Relaxed structures: Mg2Hf2Pt4SbAs3

Biaxial strain was applied to Mg2Hf2Pt4SbAs3 in the (001) plane. Positive strain is tensile. Indices refer to the conventional cell of the ordered crystal (C2). On the tetragonal axes of the simpler crystal in which As and Sb aren't told apart, (001) is of the type {110}. The atoms and the rest of the lattice relaxed, so that the only stress is the imposed one.

Mg2Hf2Pt4SbAs3 (C2), relaxed in optPBE-vdW (VASP):
{"group": "C2", "cell": {"a": 8.804, "b": 12.54, "c": 6.208, "beta": 134.45}, "sites": [["As", "2a", 0, 0.2459, 0], ["As", "2a", 0, 0.7537, 0], ["As", "2b", 0, 0.5037, 0.5], ["Hf", "2a", 0, 0.5009, 0], ["Hf", "2b", 0, 0.2507, 0.5], ["Mg", "2a", 0, 0.0012, 0], ["Mg", "2b", 0, 0.7482, 0.5], ["Pt", "4c", 0.2367, 0.374, 0.9833], ["Pt", "4c", 0.247, 0.6268, 0.4886], ["Sb", "2b", 0, 0.9941, 0.5]]}

Mg2Hf2Pt4SbAs3 (C2), -0.8% biaxial strain in the (001) plane, relaxed in r2SCAN (VASP):
{"group": "C2", "cell": {"a": 8.621, "b": 12.288, "c": 6.126, "beta": 134.0}, "sites": [["As", "2a", 0, 0.245, 0], ["As", "2a", 0, 0.7531, 0], ["As", "2b", 0, 0.503, 0.5], ["Hf", "2a", 0, 0.5016, 0], ["Hf", "2b", 0, 0.2515, 0.5], ["Mg", "2a", 0, 0.0025, 0], ["Mg", "2b", 0, 0.749, 0.5], ["Pt", "4c", 0.2372, 0.374, 0.9834], ["Pt", "4c", 0.2467, 0.6267, 0.4887], ["Sb", "2b", 0, 0.993, 0.5]]}

Mg2Hf2Pt4SbAs3 (C2), -0.8% biaxial strain in the (001) plane, relaxed in PBEsol (GPAW):
{"group": "C2", "cell": {"a": 8.591, "b": 12.259, "c": 6.113, "beta": 134.01}, "sites": [["As", "2a", 0, 0.2453, 0], ["As", "2a", 0, 0.7523, 0], ["As", "2b", 0, 0.5024, 0.5], ["Hf", "2a", 0, 0.5016, 0], ["Hf", "2b", 0, 0.2514, 0.5], ["Mg", "2a", 0, 0.0027, 0], ["Mg", "2b", 0, 0.7497, 0.5], ["Pt", "4c", 0.2384, 0.3738, 0.9842], ["Pt", "4c", 0.2462, 0.6267, 0.49], ["Sb", "2b", 0, 0.9935, 0.5]]}

Mg2Hf2Pt4SbAs3 (C2), -0.8% biaxial strain in the (001) plane, relaxed in optPBE-vdW (VASP):
{"group": "C2", "cell": {"a": 8.733, "b": 12.44, "c": 6.211, "beta": 134.0}, "sites": [["As", "2a", 0, 0.2448, 0], ["As", "2a", 0, 0.7528, 0], ["As", "2b", 0, 0.5027, 0.5], ["Hf", "2a", 0, 0.5017, 0], ["Hf", "2b", 0, 0.2516, 0.5], ["Mg", "2a", 0, 0.0026, 0], ["Mg", "2b", 0, 0.749, 0.5], ["Pt", "4c", 0.2373, 0.3741, 0.9832], ["Pt", "4c", 0.2465, 0.6268, 0.4886], ["Sb", "2b", 0, 0.9929, 0.5]]}

Mg2Hf2Pt4SbAs3 (C2), -1.6% biaxial strain in the (001) plane, relaxed in r2SCAN (VASP):
{"group": "C2", "cell": {"a": 8.551, "b": 12.188, "c": 6.128, "beta": 133.57}, "sites": [["As", "2a", 0, 0.2442, 0], ["As", "2a", 0, 0.7524, 0], ["As", "2b", 0, 0.5022, 0.5], ["Hf", "2a", 0, 0.5025, 0], ["Hf", "2b", 0, 0.2523, 0.5], ["Mg", "2a", 0, 0.0037, 0], ["Mg", "2b", 0, 0.7496, 0.5], ["Pt", "4c", 0.2379, 0.3739, 0.9837], ["Pt", "4c", 0.2464, 0.6266, 0.489], ["Sb", "2b", 0, 0.992, 0.5]]}

Mg2Hf2Pt4SbAs3 (C2), -1.6% biaxial strain in the (001) plane, relaxed in PBEsol (GPAW):
{"group": "C2", "cell": {"a": 8.522, "b": 12.16, "c": 6.115, "beta": 133.57}, "sites": [["As", "2a", 0, 0.2445, 0], ["As", "2a", 0, 0.7516, 0], ["As", "2b", 0, 0.5016, 0.5], ["Hf", "2a", 0, 0.5025, 0], ["Hf", "2b", 0, 0.2522, 0.5], ["Mg", "2a", 0, 0.004, 0], ["Mg", "2b", 0, 0.7504, 0.5], ["Pt", "4c", 0.2391, 0.3737, 0.9845], ["Pt", "4c", 0.2459, 0.6266, 0.4901], ["Sb", "2b", 0, 0.9925, 0.5]]}

Mg2Hf2Pt4SbAs3 (C2), -1.6% biaxial strain in the (001) plane, relaxed in optPBE-vdW (VASP):
{"group": "C2", "cell": {"a": 8.663, "b": 12.339, "c": 6.213, "beta": 133.55}, "sites": [["As", "2a", 0, 0.2439, 0], ["As", "2a", 0, 0.7519, 0], ["As", "2b", 0, 0.5018, 0.5], ["Hf", "2a", 0, 0.5026, 0], ["Hf", "2b", 0, 0.2524, 0.5], ["Mg", "2a", 0, 0.0039, 0], ["Mg", "2b", 0, 0.7498, 0.5], ["Pt", "4c", 0.238, 0.3741, 0.9835], ["Pt", "4c", 0.2461, 0.6268, 0.4889], ["Sb", "2b", 0, 0.9918, 0.5]]}

Mg2Hf2Pt4SbAs3 (C2), -2.4% biaxial strain in the (001) plane, relaxed in r2SCAN (VASP):
{"group": "C2", "cell": {"a": 8.482, "b": 12.089, "c": 6.129, "beta": 133.13}, "sites": [["As", "2a", 0, 0.2435, 0], ["As", "2a", 0, 0.7517, 0], ["As", "2b", 0, 0.5015, 0.5], ["Hf", "2a", 0, 0.5034, 0], ["Hf", "2b", 0, 0.2532, 0.5], ["Mg", "2a", 0, 0.0049, 0], ["Mg", "2b", 0, 0.7502, 0.5], ["Pt", "4c", 0.2386, 0.3738, 0.9842], ["Pt", "4c", 0.2461, 0.6265, 0.4895], ["Sb", "2b", 0, 0.9911, 0.5]]}

Mg2Hf2Pt4SbAs3 (C2), -2.4% biaxial strain in the (001) plane, relaxed in PBEsol (GPAW):
{"group": "C2", "cell": {"a": 8.453, "b": 12.061, "c": 6.116, "beta": 133.13}, "sites": [["As", "2a", 0, 0.2438, 0], ["As", "2a", 0, 0.7509, 0], ["As", "2b", 0, 0.5008, 0.5], ["Hf", "2a", 0, 0.5034, 0], ["Hf", "2b", 0, 0.2532, 0.5], ["Mg", "2a", 0, 0.0052, 0], ["Mg", "2b", 0, 0.7511, 0.5], ["Pt", "4c", 0.2398, 0.3736, 0.985], ["Pt", "4c", 0.2456, 0.6264, 0.4906], ["Sb", "2b", 0, 0.9916, 0.5]]}

Mg2Hf2Pt4SbAs3 (C2), -2.4% biaxial strain in the (001) plane, relaxed in optPBE-vdW (VASP):
{"group": "C2", "cell": {"a": 8.592, "b": 12.239, "c": 6.216, "beta": 133.11}, "sites": [["As", "2a", 0, 0.2432, 0], ["As", "2a", 0, 0.7511, 0], ["As", "2b", 0, 0.5009, 0.5], ["Hf", "2a", 0, 0.5035, 0], ["Hf", "2b", 0, 0.2533, 0.5], ["Mg", "2a", 0, 0.0052, 0], ["Mg", "2b", 0, 0.7504, 0.5], ["Pt", "4c", 0.2387, 0.3741, 0.9839], ["Pt", "4c", 0.2459, 0.6267, 0.4893], ["Sb", "2b", 0, 0.9909, 0.5]]}

Mg2Hf2Pt4SbAs3 (C2), -2.4% biaxial strain in the (001) plane, other dimensions held, relaxed in r2SCAN (VASP):
{"group": "C2", "cell": {"a": 8.482, "b": 12.089, "c": 6.053, "beta": 133.75}, "sites": [["As", "2a", 0, 0.2445, 0], ["As", "2a", 0, 0.7524, 0], ["As", "2b", 0, 0.5025, 0.5], ["Hf", "2a", 0, 0.5022, 0], ["Hf", "2b", 0, 0.2518, 0.5], ["Mg", "2a", 0, 0.0031, 0], ["Mg", "2b", 0, 0.75, 0.5], ["Pt", "4c", 0.2395, 0.3737, 0.9851], ["Pt", "4c", 0.2464, 0.6267, 0.4917], ["Sb", "2b", 0, 0.9927, 0.5]]}

Mg2Hf2Pt4SbAs3 (C2), -2.4% biaxial strain in the (001) plane, other dimensions held, relaxed in PBEsol (GPAW):
{"group": "C2", "cell": {"a": 8.453, "b": 12.061, "c": 6.039, "beta": 133.77}, "sites": [["As", "2a", 0, 0.2448, 0], ["As", "2a", 0, 0.7517, 0], ["As", "2b", 0, 0.5018, 0.5], ["Hf", "2a", 0, 0.5021, 0], ["Hf", "2b", 0, 0.2517, 0.5], ["Mg", "2a", 0, 0.0032, 0], ["Mg", "2b", 0, 0.7507, 0.5], ["Pt", "4c", 0.2407, 0.3736, 0.986], ["Pt", "4c", 0.246, 0.6268, 0.4929], ["Sb", "2b", 0, 0.9933, 0.5]]}

Mg2Hf2Pt4SbAs3 (C2), -2.4% biaxial strain in the (001) plane, other dimensions held, relaxed in optPBE-vdW (VASP):
{"group": "C2", "cell": {"a": 8.592, "b": 12.239, "c": 6.135, "beta": 133.75}, "sites": [["As", "2a", 0, 0.2443, 0], ["As", "2a", 0, 0.752, 0], ["As", "2b", 0, 0.5021, 0.5], ["Hf", "2a", 0, 0.5021, 0], ["Hf", "2b", 0, 0.2519, 0.5], ["Mg", "2a", 0, 0.0033, 0], ["Mg", "2b", 0, 0.7501, 0.5], ["Pt", "4c", 0.2398, 0.3739, 0.9851], ["Pt", "4c", 0.2462, 0.6269, 0.4917], ["Sb", "2b", 0, 0.9927, 0.5]]}
